Relaxed structures: Ta3GaC

In Ta3GaC, every Ga atom was replaced by Al, Ge or In. Each began in the structure of Ta3GaC, and the atoms and the lattice relaxed within its symmetry.

Ta3GaC (Cmcm), relaxed in HSE06:
{"group": "Cmcm", "cell": {"a": 3.198, "b": 10.902, "c": 8.357}, "sites": [["C", "4a", 0, 0, 0], ["Ga", "4c", 0, 0.2579, 0.25], ["Ta", "4c", 0, 0.0486, 0.75], ["Ta", "8f", 0, 0.3673, 0.549]]}

Ta3GaC (Cmcm), relaxed in HSE03:
{"group": "Cmcm", "cell": {"a": 3.2, "b": 10.902, "c": 8.369}, "sites": [["C", "4a", 0, 0, 0], ["Ga", "4c", 0, 0.2578, 0.25], ["Ta", "4c", 0, 0.0482, 0.75], ["Ta", "8f", 0, 0.3675, 0.5489]]}

Ta3AlC (Cmcm), relaxed in HSE06:
{"group": "Cmcm", "cell": {"a": 3.16, "b": 10.995, "c": 8.469}, "sites": [["Al", "4c", 0, 0.2562, 0.25], ["C", "4a", 0, 0, 0], ["Ta", "4c", 0, 0.0452, 0.75], ["Ta", "8f", 0, 0.3672, 0.5438]]}

Ta3AlC (Cmcm), relaxed in HSE03:
{"group": "Cmcm", "cell": {"a": 3.162, "b": 10.995, "c": 8.477}, "sites": [["Al", "4c", 0, 0.2562, 0.25], ["C", "4a", 0, 0, 0], ["Ta", "4c", 0, 0.0448, 0.75], ["Ta", "8f", 0, 0.3673, 0.5438]]}

Ta3GeC (Cmcm), relaxed in PBEsol:
{"group": "Cmcm", "cell": {"a": 3.293, "b": 10.531, "c": 8.262}, "sites": [["C", "4a", 0, 0, 0], ["Ge", "4c", 0, 0.2563, 0.25], ["Ta", "4c", 0, 0.051, 0.75], ["Ta", "8f", 0, 0.3666, 0.5522]]}

Ta3GeC (Cmcm), relaxed in HSE06:
{"group": "Cmcm", "cell": {"a": 3.317, "b": 10.576, "c": 8.246}, "sites": [["C", "4a", 0, 0, 0], ["Ge", "4c", 0, 0.2573, 0.25], ["Ta", "4c", 0, 0.0515, 0.75], ["Ta", "8f", 0, 0.3663, 0.5531]]}

Ta3GeC (Cmcm), relaxed in HSE03:
{"group": "Cmcm", "cell": {"a": 3.316, "b": 10.588, "c": 8.256}, "sites": [["C", "4a", 0, 0, 0], ["Ge", "4c", 0, 0.2572, 0.25], ["Ta", "4c", 0, 0.0513, 0.75], ["Ta", "8f", 0, 0.3664, 0.5529]]}

Ta3InC (Cmcm), relaxed in PBEsol (doubtful: two programs disagree under PBEsol):
{"group": "Cmcm", "cell": {"a": 3.109, "b": 11.448, "c": 8.852}, "sites": [["C", "4a", 0, 0, 0], ["In", "4c", 0, 0.2553, 0.25], ["Ta", "4c", 0, 0.0271, 0.75], ["Ta", "8f", 0, 0.3753, 0.5303]]}

Ta3InC (Cmcm), relaxed in HSE06:
{"group": "Cmcm", "cell": {"a": 3.046, "b": 11.413, "c": 9.206}, "sites": [["C", "4a", 0, 0, 0], ["In", "4c", 0, 0.2475, 0.25], ["Ta", "4c", 0, 0.0229, 0.75], ["Ta", "8f", 0, 0.3733, 0.5166]]}

Ta3InC (Cmcm), relaxed in HSE03:
{"group": "Cmcm", "cell": {"a": 3.053, "b": 11.428, "c": 9.19}, "sites": [["C", "4a", 0, 0, 0], ["In", "4c", 0, 0.248, 0.25], ["Ta", "4c", 0, 0.0231, 0.75], ["Ta", "8f", 0, 0.3735, 0.5173]]}

Ta3AlC (Cmcm), held on the lattice of Ta3GaC, relaxed in r2SCAN:
{"group": "Cmcm", "cell": {"a": 3.228, "b": 10.803, "c": 8.36}, "sites": [["Al", "4c", 0, 0.2555, 0.25], ["C", "4a", 0, 0, 0], ["Ta", "4c", 0, 0.0474, 0.75], ["Ta", "8f", 0, 0.3667, 0.5477]]}

Ta3AlC (Cmcm), held on the lattice of Ta3GaC, relaxed in PBEsol:
{"group": "Cmcm", "cell": {"a": 3.211, "b": 10.743, "c": 8.341}, "sites": [["Al", "4c", 0, 0.2548, 0.25], ["C", "4a", 0, 0, 0], ["Ta", "4c", 0, 0.0467, 0.75], ["Ta", "8f", 0, 0.3675, 0.5467]]}

Ta3AlC (Cmcm), held on the lattice of Ta3GaC, relaxed in HSE06:
{"group": "Cmcm", "cell": {"a": 3.199, "b": 10.901, "c": 8.356}, "sites": [["Al", "4c", 0, 0.2561, 0.25], ["C", "4a", 0, 0, 0], ["Ta", "4c", 0, 0.0471, 0.75], ["Ta", "8f", 0, 0.3672, 0.5465]]}

Ta3AlC (Cmcm), held on the lattice of Ta3GaC, relaxed in HSE03:
{"group": "Cmcm", "cell": {"a": 3.203, "b": 10.896, "c": 8.366}, "sites": [["Al", "4c", 0, 0.256, 0.25], ["C", "4a", 0, 0, 0], ["Ta", "4c", 0, 0.0468, 0.75], ["Ta", "8f", 0, 0.3673, 0.5466]]}
